Relaxed structures: Ti3AlC2

Biaxial strain was applied to Ti3AlC2 in the (0001) plane. Positive strain is tensile. The atoms and the rest of the lattice relaxed, so that the only stress is the imposed one.

Ti3AlC2 (P63/mmc), -1% biaxial strain in the (0001) plane, relaxed in PBEsol (VASP):
{"group": "P6_3/mmc", "cell": {"a": 3.021, "c": 18.596}, "sites": [["Al", "2b", 0, 0, 0.25], ["C", "4f", "1/3", "2/3", 0.5691], ["Ti", "2a", 0, 0, 0], ["Ti", "4f", "1/3", "2/3", 0.1271]]}

Ti3AlC2 (P63/mmc), -0.5% biaxial strain in the (0001) plane, relaxed in PBEsol (VASP):
{"group": "P6_3/mmc", "cell": {"a": 3.036, "c": 18.551}, "sites": [["Al", "2b", 0, 0, 0.25], ["C", "4f", "1/3", "2/3", 0.5691], ["Ti", "2a", 0, 0, 0], ["Ti", "4f", "1/3", "2/3", 0.127]]}

Ti3AlC2 (P63/mmc), +0.5% biaxial strain in the (0001) plane, relaxed in PBEsol (VASP):
{"group": "P6_3/mmc", "cell": {"a": 3.067, "c": 18.463}, "sites": [["Al", "2b", 0, 0, 0.25], ["C", "4f", "1/3", "2/3", 0.5692], ["Ti", "2a", 0, 0, 0], ["Ti", "4f", "1/3", "2/3", 0.1268]]}

Ti3AlC2 (P63/mmc), +1% biaxial strain in the (0001) plane, relaxed in PBEsol (VASP):
{"group": "P6_3/mmc", "cell": {"a": 3.082, "c": 18.419}, "sites": [["Al", "2b", 0, 0, 0.25], ["C", "4f", "1/3", "2/3", 0.5693], ["Ti", "2a", 0, 0, 0], ["Ti", "4f", "1/3", "2/3", 0.1267]]}

Ti3AlC2 (P63/mmc), +1% biaxial strain in the (0001) plane, other dimensions held, relaxed in PBEsol (VASP):
{"group": "P6_3/mmc", "cell": {"a": 3.082, "c": 18.506}, "sites": [["Al", "2b", 0, 0, 0.25], ["C", "4f", "1/3", "2/3", 0.5692], ["Ti", "2a", 0, 0, 0], ["Ti", "4f", "1/3", "2/3", 0.1264]]}
